Tetragonal MoNi2Ag from first principles

MoNi2Ag was derived from MoNi2Zn (P4/mmm) by replacing Zn by Ag.

How was it computed?
The geometry is from r2SCAN (VASP, 500 eV cutoff) under symmetry constraints. Single-point runs followed with the hybrid HSE06 (VASP) and RPA@r2SCAN (VASP). Values from PBEsol (VASP) follow a separate relaxation.

Computing times, on virtual CPUs of a shared Intel Xeon server
Method | k-points | One run
r2SCAN (VASP) | 14×14×5 | not given
r2SCAN (GPAW) | 14×14×5 | 79 s on 6 CPUs
PBEsol (VASP) | 14×14×5 | not given
LAK (VASP) | 14×14×5 | not given
rMS-RPBEl (VASP) | 14×14×5 | not given
HSE06 (VASP) | 14×14×6 | not given
RPA@r2SCAN (VASP) | n/a | not given
One run is the wall time to compute the 4-atom cell from scratch, at fixed geometry with those k-points, plus any analysis of its bands, orbitals and charges, which differs between methods. HSE06 (VASP) takes its exact exchange from every second k-point along each axis. The RPA's time for a cell covers about twenty starts of its program, on the primitive cell and several k-meshes, which count as one run.

The properties listed below are for a state with no moment on Ni. The RPA's numerical error is about 5 meV per atom in a crystal with a clear gap and 15 in one without, or at times three times that, so it doesn't resolve smaller differences. Its formation energies count from magnetic elements whose own energies can be 0.1 to 0.2 eV per atom off. The Fermi velocity is from interpolated bands, which at times puts it 10 to 20% too low. HSE06 tends to make a metal's bands too wide and its moments too large, so a GGA is often nearer to measurement. The density of states is a broadened average over interpolated bands, and can be 20% or more from the value at the Fermi level itself.

Where are the atoms?
The crystal is tetragonal (P4/mmm). Its primitive cell in POSCAR format:
MoNi2Ag
1.0
2.6872 0 0
0 2.6872 0
0 0 7.4075
Ni Ag Mo
2 1 1
Direct
0.5 0.5 0.2374
0.5 0.5 0.7626
0 0 0.5
0 0 0

What does the calculation predict?
Property | Method and value
Formation energy (eV/atom) | r2SCAN gives 0.135, PBEsol gives 0.069, RPA@r2SCAN gives 0.118
Volume per atom (Å³) | r2SCAN gives 13.37, PBEsol gives 13.11
Density of states at E_F (states/eV per atom) | r2SCAN gives 0.67, HSE06 gives 0.43, PBEsol gives 0.68
Mean Fermi velocity (10⁵ m/s) | r2SCAN gives 4.4, HSE06 gives 6.7, PBEsol gives 4.4

It has no band gap in r2SCAN, and the states at the Fermi level are mainly Ni d and Mo d. It has none in HSE06 either.

What is known of its stability?
At 0 K, the machine-learned potential PET-OMat-S finds no imaginary vibration in a supercell of 64 atoms. In r2SCAN it is unstable against its elements.